KBaHfNbO6 (F-43m)

KBaHfNbO6 was built from NaBaTiNbO6 (F-43m) by replacing Na by K, then replacing Ti by Hf.

How was it computed?
Structure relaxed by r2SCAN in the program VASP. Also run on that structure: the hybrid HSE06 (VASP). Relaxed separately: PBEsol (VASP) and the machine-learned potential MACE-MPA-0.

Computing times, on virtual CPUs of a shared AMD EPYC server
Method | k-points | One run
r2SCAN (VASP) | 6×6×6 | not given
r2SCAN (GPAW) | 6×6×6 | 9.2 min on 4 CPUs
PBEsol (VASP) | 6×6×6 | not given
rSCAN (GPAW) | 6×6×6 | 7.1 min on 4 CPUs
HSE06 (VASP) | 3×3×3 | not given
MACE-MPA-0 | n/a | under 1 s on 1 CPU
One run is the wall time to compute the 10-atom cell from scratch, at fixed geometry with those k-points, plus any analysis of its bands, orbitals and charges, which differs between methods.

What does the calculation predict?
Band gap (eV): r2SCAN gives 2.88, HSE06 gives 3.80, PBEsol gives 2.41
Formation energy (eV/atom): r2SCAN gives −3.297, PBEsol gives −3.092, MACE-MPA-0 gives −3.075
Volume per atom (Å³): r2SCAN gives 13.64, PBEsol gives 13.50, MACE-MPA-0 gives 14.14
Bulk modulus (GPa): MACE-MPA-0 gives 162
Harmonic-mean electron mass (m_e): r2SCAN gives 0.532, PBEsol gives 0.486

In r2SCAN the gap is direct; the valence edge is mainly O p; the conduction edge is mainly Nb d and Hf d.

What is known of its stability?
At 0 K, MACE-MPA-0 finds no imaginary vibration in a supercell of 80 atoms.

Where are the atoms?
data_KBaHfNbO6
_symmetry_space_group_name_H-M 'F-43m'
_symmetry_Int_Tables_number 216
_cell_length_a 8.171
_cell_length_b 8.171
_cell_length_c 8.171
_cell_angle_alpha 90
_cell_angle_beta 90
_cell_angle_gamma 90
loop_
_atom_site_label
_atom_site_fract_x
_atom_site_fract_y
_atom_site_fract_z
O1 0.005 0.25 0.75
K1 0 0 0
Hf1 0.25 0.25 0.25
Nb1 0.25 0.25 0.75
Ba1 0 0 0.5

Hf has 6 O at 2.08 Å; Nb has 6 O at 2.00 Å.